Relaxed structures: SrHfO3

One point defect at a time was put into SrHfO3: Hf vacancy; Hf interstitial; Li interstitial. The perfect cell has 30 atoms. Its lattice was held, and the atoms relaxed.

SrHfO3 (R-3), relaxed in r2SCAN-L (VASP):
{"group": "R-3", "cell": {"a": 5.641, "c": 16.06}, "sites": [["Hf", "6c", 0, 0, 0.3451], ["O", "18f", 0.0152, 0.6087, 0.9266], ["Sr", "6c", 0, 0, 0.1336]]}

SrHfO3 (R-3), relaxed in WC (SIESTA):
{"group": "R-3", "cell": {"a": 5.631, "c": 15.97}, "sites": [["Hf", "6c", 0, 0, 0.3456], ["O", "18f", 0.0165, 0.4086, 0.926], ["Sr", "6c", 0, 0, 0.1328]]}

A neutral Hf interstitial in SrHfO3 (R-3), 30-atom cell, relaxed in r2SCAN (VASP):
{"group": "P-3", "cell": {"a": 5.634, "c": 16.078}, "sites": [["Hf", "1a", 0, 0, 0], ["Hf", "2c", 0, 0, 0.1779], ["Hf", "2d", "1/3", "2/3", 0.1774], ["Hf", "2d", "1/3", "2/3", 0.4876], ["O", "6g", 0.0173, 0.6054, 0.5725], ["O", "6g", 0.1533, 0.8223, 0.2527], ["O", "6g", 0.1626, 0.8316, 0.0813], ["Sr", "2c", 0, 0, 0.3775], ["Sr", "2d", "1/3", "2/3", 0.6997], ["Sr", "2d", "1/3", "2/3", 0.9537]]}

A neutral Hf interstitial in SrHfO3 (R-3), 30-atom cell, relaxed in PBEsol (VASP):
{"group": "P-3", "cell": {"a": 5.616, "c": 15.958}, "sites": [["Hf", "1a", 0, 0, 0], ["Hf", "2c", 0, 0, 0.1768], ["Hf", "2d", "1/3", "2/3", 0.1778], ["Hf", "2d", "1/3", "2/3", 0.4872], ["O", "6g", 0.0184, 0.6053, 0.5732], ["O", "6g", 0.1437, 0.8132, 0.2535], ["O", "6g", 0.154, 0.8205, 0.0819], ["Sr", "2c", 0, 0, 0.3772], ["Sr", "2d", "1/3", "2/3", 0.6995], ["Sr", "2d", "1/3", "2/3", 0.9555]]}

A neutral Hf interstitial in SrHfO3 (R-3), 30-atom cell, relaxed in r2SCAN-L (VASP):
{"group": "P-3", "cell": {"a": 5.641, "c": 16.06}, "sites": [["Hf", "1a", 0, 0, 0], ["Hf", "2c", 0, 0, 0.1784], ["Hf", "2d", "1/3", "2/3", 0.1778], ["Hf", "2d", "1/3", "2/3", 0.4875], ["O", "6g", 0.0178, 0.606, 0.5727], ["O", "6g", 0.1515, 0.8205, 0.2536], ["O", "6g", 0.1614, 0.8298, 0.0813], ["Sr", "2c", 0, 0, 0.3781], ["Sr", "2d", "1/3", "2/3", 0.6999], ["Sr", "2d", "1/3", "2/3", 0.9529]]}

A neutral Hf interstitial in SrHfO3 (R-3), 30-atom cell, relaxed in WC (SIESTA):
{"group": "P-3", "cell": {"a": 5.631, "c": 15.97}, "sites": [["Hf", "1a", 0, 0, 0], ["Hf", "2c", 0, 0, 0.1762], ["Hf", "2d", "1/3", "2/3", 0.1781], ["Hf", "2d", "1/3", "2/3", 0.4866], ["O", "6g", 0.0192, 0.6055, 0.5734], ["O", "6g", 0.1436, 0.8134, 0.2538], ["O", "6g", 0.1569, 0.822, 0.0818], ["Sr", "2c", 0, 0, 0.3776], ["Sr", "2d", "1/3", "2/3", 0.6998], ["Sr", "2d", "1/3", "2/3", 0.9544]]}

A neutral Li interstitial in SrHfO3 (R-3), 30-atom cell, spin-polarized, relaxed in r2SCAN (VASP):
{"group": "P-3", "cell": {"a": 5.634, "c": 16.078}, "sites": [["Hf", "2c", 0, 0, 0.1639], ["Hf", "2d", "1/3", "2/3", 0.1721], ["Hf", "2d", "1/3", "2/3", 0.4884], ["Li", "1a", 0, 0, 0], ["O", "6g", 0.0155, 0.6071, 0.5731], ["O", "6g", 0.0857, 0.7598, 0.2426], ["O", "6g", 0.11, 0.3355, 0.0854], ["Sr", "2c", 0, 0, 0.3703], ["Sr", "2d", "1/3", "2/3", 0.7014], ["Sr", "2d", "1/3", "2/3", 0.9584]]}

A neutral Li interstitial in SrHfO3 (R-3), 30-atom cell, spin-polarized, relaxed in PBEsol (VASP) (doubtful):
{"group": "P-3", "cell": {"a": 5.616, "c": 15.958}, "sites": [["Hf", "2c", 0, 0, 0.1643], ["Hf", "2d", "1/3", "2/3", 0.1722], ["Hf", "2d", "1/3", "2/3", 0.4879], ["Li", "1a", 0, 0, 0], ["O", "6g", 0.0166, 0.6071, 0.5737], ["O", "6g", 0.082, 0.7563, 0.2432], ["O", "6g", 0.109, 0.3365, 0.0851], ["Sr", "2c", 0, 0, 0.3712], ["Sr", "2d", "1/3", "2/3", 0.7008], ["Sr", "2d", "1/3", "2/3", 0.9576]]}

A neutral Li interstitial in SrHfO3 (R-3), 30-atom cell, spin-polarized, relaxed in WC (SIESTA) (doubtful):
{"group": "P-3", "cell": {"a": 5.631, "c": 15.97}, "sites": [["Hf", "2c", 0, 0, 0.1646], ["Hf", "2d", "1/3", "2/3", 0.1728], ["Hf", "2d", "1/3", "2/3", 0.4874], ["Li", "1a", 0, 0, 0], ["O", "6g", 0.0175, 0.6068, 0.5739], ["O", "6g", 0.0836, 0.7584, 0.244], ["O", "6g", 0.1095, 0.3369, 0.0851], ["Sr", "2c", 0, 0, 0.3721], ["Sr", "2d", "1/3", "2/3", 0.7011], ["Sr", "2d", "1/3", "2/3", 0.9575]]}
